Relaxed structures: GaAl2B2As5

A uniaxial stress strained GaAl2B2As5 along [100]. Positive strain is tensile. Indices refer to the conventional cell of the ordered crystal (Imm2). On the tetragonal axes of the simpler crystal in which Al and Ga aren't told apart, [100] is of the type <100>. The atoms and the rest of the lattice relaxed, so that the only stress is the imposed one.

GaAl2B2As5 (Imm2), -1% uniaxial strain along [100], relaxed in r2SCAN (our DFT code):
{"group": "Imm2", "cell": {"a": 3.687, "b": 3.734, "c": 27.323}, "sites": [["Al", "2b", 0, 0.5, 0.0006], ["Al", "2b", 0, 0.5, 0.3898], ["As", "2a", 0, 0, 0.0556], ["As", "2a", 0, 0, 0.2497], ["As", "2a", 0, 0, 0.4447], ["As", "2a", 0, 0, 0.6662], ["As", "2a", 0, 0, 0.8331], ["B", "2b", 0, 0.5, 0.2079], ["B", "2b", 0, 0.5, 0.7915], ["Ga", "2b", 0, 0.5, 0.6109]]}

GaAl2B2As5 (Imm2), -1% uniaxial strain along [100], relaxed in PBEsol (our DFT code):
{"group": "Imm2", "cell": {"a": 3.673, "b": 3.72, "c": 27.311}, "sites": [["Al", "2b", 0, 0.5, 0.0007], ["Al", "2b", 0, 0.5, 0.3892], ["As", "2a", 0, 0, 0.056], ["As", "2a", 0, 0, 0.2496], ["As", "2a", 0, 0, 0.4445], ["As", "2a", 0, 0, 0.667], ["As", "2a", 0, 0, 0.8321], ["B", "2b", 0, 0.5, 0.2083], ["B", "2b", 0, 0.5, 0.7911], ["Ga", "2b", 0, 0.5, 0.6115]]}

GaAl2B2As5 (Imm2), -2% uniaxial strain along [100], relaxed in r2SCAN (our DFT code):
{"group": "Imm2", "cell": {"a": 3.65, "b": 3.736, "c": 27.408}, "sites": [["Al", "2a", 0, 0, 0.0008], ["Al", "2a", 0, 0, 0.3899], ["As", "2b", 0, 0.5, 0.0554], ["As", "2b", 0, 0.5, 0.2497], ["As", "2b", 0, 0.5, 0.4445], ["As", "2b", 0, 0.5, 0.6662], ["As", "2b", 0, 0.5, 0.8329], ["B", "2a", 0, 0, 0.208], ["B", "2a", 0, 0, 0.7915], ["Ga", "2a", 0, 0, 0.6111]]}

GaAl2B2As5 (Imm2), -2% uniaxial strain along [100], relaxed in PBEsol (our DFT code):
{"group": "Imm2", "cell": {"a": 3.636, "b": 3.722, "c": 27.402}, "sites": [["Al", "2a", 0, 0, 0.0008], ["Al", "2a", 0, 0, 0.3894], ["As", "2b", 0, 0.5, 0.0558], ["As", "2b", 0, 0.5, 0.2496], ["As", "2b", 0, 0.5, 0.4443], ["As", "2b", 0, 0.5, 0.6669], ["As", "2b", 0, 0.5, 0.832], ["B", "2a", 0, 0, 0.2084], ["B", "2a", 0, 0, 0.7911], ["Ga", "2a", 0, 0, 0.6117]]}

GaAl2B2As5 (Imm2), -3% uniaxial strain along [100], relaxed in r2SCAN (our DFT code):
{"group": "Imm2", "cell": {"a": 3.612, "b": 3.738, "c": 27.492}, "sites": [["Al", "2b", 0, 0.5, 0.0009], ["Al", "2b", 0, 0.5, 0.39], ["As", "2a", 0, 0, 0.0553], ["As", "2a", 0, 0, 0.2497], ["As", "2a", 0, 0, 0.4443], ["As", "2a", 0, 0, 0.6661], ["As", "2a", 0, 0, 0.8327], ["B", "2b", 0, 0.5, 0.2081], ["B", "2b", 0, 0.5, 0.7915], ["Ga", "2b", 0, 0.5, 0.6113]]}

GaAl2B2As5 (Imm2), -3% uniaxial strain along [100], relaxed in PBEsol (our DFT code):
{"group": "Imm2", "cell": {"a": 3.599, "b": 3.725, "c": 27.491}, "sites": [["Al", "2a", 0, 0, 0.001], ["Al", "2a", 0, 0, 0.3895], ["As", "2b", 0, 0.5, 0.0557], ["As", "2b", 0, 0.5, 0.2496], ["As", "2b", 0, 0.5, 0.4441], ["As", "2b", 0, 0.5, 0.6669], ["As", "2b", 0, 0.5, 0.8318], ["B", "2a", 0, 0, 0.2085], ["B", "2a", 0, 0, 0.7912], ["Ga", "2a", 0, 0, 0.6119]]}

GaAl2B2As5 (Imm2), -3% uniaxial strain along [100], relaxed in LDA (CP2K):
{"group": "Imm2", "cell": {"a": 3.575, "b": 3.701, "c": 27.242}, "sites": [["Al", "2b", 0, 0.5, 0.0008], ["Al", "2b", 0, 0.5, 0.3896], ["As", "2a", 0, 0, 0.0553], ["As", "2a", 0, 0, 0.2497], ["As", "2a", 0, 0, 0.4441], ["As", "2a", 0, 0, 0.6668], ["As", "2a", 0, 0, 0.8322], ["B", "2b", 0, 0.5, 0.2084], ["B", "2b", 0, 0.5, 0.7914], ["Ga", "2b", 0, 0.5, 0.6117]]}

GaAl2B2As5 (Imm2), -3% uniaxial strain along [100], other dimensions held, relaxed in r2SCAN (our DFT code):
{"group": "Imm2", "cell": {"a": 3.612, "b": 3.732, "c": 27.237}, "sites": [["Al", "2a", 0, 0, 0.0009], ["Al", "2a", 0, 0, 0.39], ["As", "2b", 0, 0.5, 0.0553], ["As", "2b", 0, 0.5, 0.2496], ["As", "2b", 0, 0.5, 0.4443], ["As", "2b", 0, 0.5, 0.6662], ["As", "2b", 0, 0.5, 0.8327], ["B", "2a", 0, 0, 0.2081], ["B", "2a", 0, 0, 0.7915], ["Ga", "2a", 0, 0, 0.6114]]}

GaAl2B2As5 (Imm2), -3% uniaxial strain along [100], other dimensions held, relaxed in PBEsol (our DFT code):
{"group": "Imm2", "cell": {"a": 3.599, "b": 3.718, "c": 27.218}, "sites": [["Al", "2a", 0, 0, 0.001], ["Al", "2a", 0, 0, 0.3894], ["As", "2b", 0, 0.5, 0.0557], ["As", "2b", 0, 0.5, 0.2496], ["As", "2b", 0, 0.5, 0.444], ["As", "2b", 0, 0.5, 0.6669], ["As", "2b", 0, 0.5, 0.8317], ["B", "2a", 0, 0, 0.2085], ["B", "2a", 0, 0, 0.7912], ["Ga", "2a", 0, 0, 0.6119]]}
